Relaxed structures: PbHgTe2

In PbHgTe2, every Pb atom was replaced by Ge, Sr, Cd or Ba. Each began in the structure of PbHgTe2, and the atoms and the lattice relaxed within its symmetry.

CdHgTe2 (R-3m), unstable to distortion according to a learned potential, relaxed in PBEsol (Quantum ESPRESSO):
{"group": "R-3m", "cell": {"a": 4.242, "c": 20.904}, "sites": [["Cd", "3a", 0, 0, 0], ["Hg", "3b", 0, 0, 0.5], ["Te", "6c", 0, 0, 0.2515]]}

BaHgTe2 (R-3m), held on the lattice of PbHgTe2, relaxed in PBEsol (Quantum ESPRESSO):
{"group": "R-3m", "cell": {"a": 4.412, "c": 21.332}, "sites": [["Ba", "3a", 0, 0, 0], ["Hg", "3b", 0, 0, 0.5], ["Te", "6c", 0, 0, 0.2374]]}
